Relaxed structures: Sn2S2SeTe

One point defect at a time was put into Sn2S2SeTe: Se vacancy; Sn vacancy (next to 3 S and 3 Te). The perfect cell has 24 atoms. Its lattice was held, and the atoms relaxed.

A neutral Se vacancy in Sn2S2SeTe (P3m1), 24-atom cell, relaxed in PBE+D3(BJ) (VASP):
23
Lattice="7.5992 0 0 -3.7996 6.5811 0 0 0 12.0415" pbc="T T T"
Sn 5.514 1.019 1.17
Sn -0.03 4.578 1.17
Sn 3.769 4.4 1.399
Sn 1.661 1.229 1.855
Se 1.87 5.496 2.995
Se 4.063 2.203 3.051
Se -1.781 5.243 3.051
Te 0.073 0.02 5.757
Te -1.767 3.208 5.848
Te 1.914 3.208 5.757
Te 0.021 6.563 5.788
Sn 3.851 2.159 7.73
Sn -1.849 5.448 7.73
Sn 1.939 5.456 7.677
Sn 0.043 2.163 7.836
S 3.821 4.369 9.143
S 5.711 1.02 9.191
S 1.946 1.065 9.192
S 0.067 4.408 9.191
S 5.698 3.285 11.939
S 7.483 0.006 12.013
S 3.468 0.186 12.017
S 1.831 3.38 12.013

A neutral Sn vacancy (next to 3 S and 3 Te) in Sn2S2SeTe (P3m1), 24-atom cell, relaxed in PBE+D3(BJ) (VASP):
23
Lattice="7.5992 0 0 -3.7996 6.5811 0 0 0 12.0415" pbc="T T T"
Sn 1.898 1.031 1.252
Sn 5.671 1.031 1.252
Sn -0.015 4.338 1.333
Sn 3.785 4.341 1.346
Se -0.015 2.081 2.822
Se 3.785 2.133 2.871
Se -1.901 5.437 2.975
Se 1.871 5.437 2.975
Te -1.558 2.971 5.714
Te 1.528 2.971 5.714
Te -0.015 0.544 5.916
Te 3.785 0.866 5.964
Sn -1.848 5.615 7.892
Sn 1.818 5.615 7.892
Sn 3.785 1.975 8.617
S -0.015 4.398 9.022
S 3.785 4.408 9.14
S 1.705 1.077 9.399
S 5.864 1.077 9.399
S 1.894 3.277 11.907
S 5.676 3.277 11.907
S -0.015 6.484 11.897
S 3.785 6.454 11.905
